Crystal record: Al2AsPSe6Te2 (P1)

This crystal was modelled from GaPSe3Te (P1) by replacing 50% of the P by As in an ordered pattern, then replacing Ga by Al.

Method
The geometry is from PBEsol (our DFT code, 420 eV cutoff). Single-point runs followed with the hybrid HSE06 (VASP).

Computing times, on virtual CPUs of a shared Intel Xeon server
Method | k-points | One run
PBEsol (our DFT code) | 4×4×3 | 2.6 min on 1 CPU
r2SCAN50 (our DFT code) | 2×2×2 | 5 min on 1 CPU
HSE06 (VASP) | 2×2×2 | not given
One run is the wall time to compute the 12-atom cell from scratch, at fixed geometry with those k-points, plus any analysis of its bands, orbitals and charges, which differs between methods.

Spin-orbit coupling is left out of the properties listed below, though the crystal holds Te. The formation energy's elemental references include orthorhombic P.

Structure
The crystal is triclinic, P1 (No. 1), with a = 6.359 Å, b = 6.597 Å, c = 7.933 Å, α = 92.3°, β = 91.1°, γ = 102.3°. Its sites are As (0.012, 0.505, 0.267); P (0.498, 0.001, 0.762); Al (0.995, 0.005, 0.993), (0.511, 0.503, 0.493); Se (0.401, 0.649, 0.757), (0.899, 0.135, 0.262), (0.891, 0.615, 0.528), (0.383, 0.107, 0.008), (0.395, 0.601, 0.223), (0.854, 0.111, 0.735); Te (0.307, 0.108, 0.513), (0.796, 0.609, 0.009).

Properties
Property | Method and value
Band gap (eV) | PBEsol gives 0.47, HSE06 gives 1.08
Formation energy (eV/atom) | PBEsol gives −0.237
Volume per atom (Å³) | PBEsol gives 27.07
Bulk modulus (GPa) | PBEsol gives 23

In PBEsol the gap is indirect; the valence edge is mainly Te p and Se p; the conduction edge is mainly Se p and Te p. r2SCAN50 typically makes a semiconductor's gap 2.2 eV too wide. The hybrid r2SCAN50 in our DFT code disagrees on the band gap, giving 3.06 eV. The machine-learned potential PET-OMat-S disagrees on the volume per atom, giving 29.99 Å³. r2SCAN in our DFT code has no result, as it relaxes the parent to another structure. r2SCAN in the program VASP has no result, as it relaxes the parent to another structure.

Stability
At 0 K, PBEsol finds no imaginary vibration at the zone centre.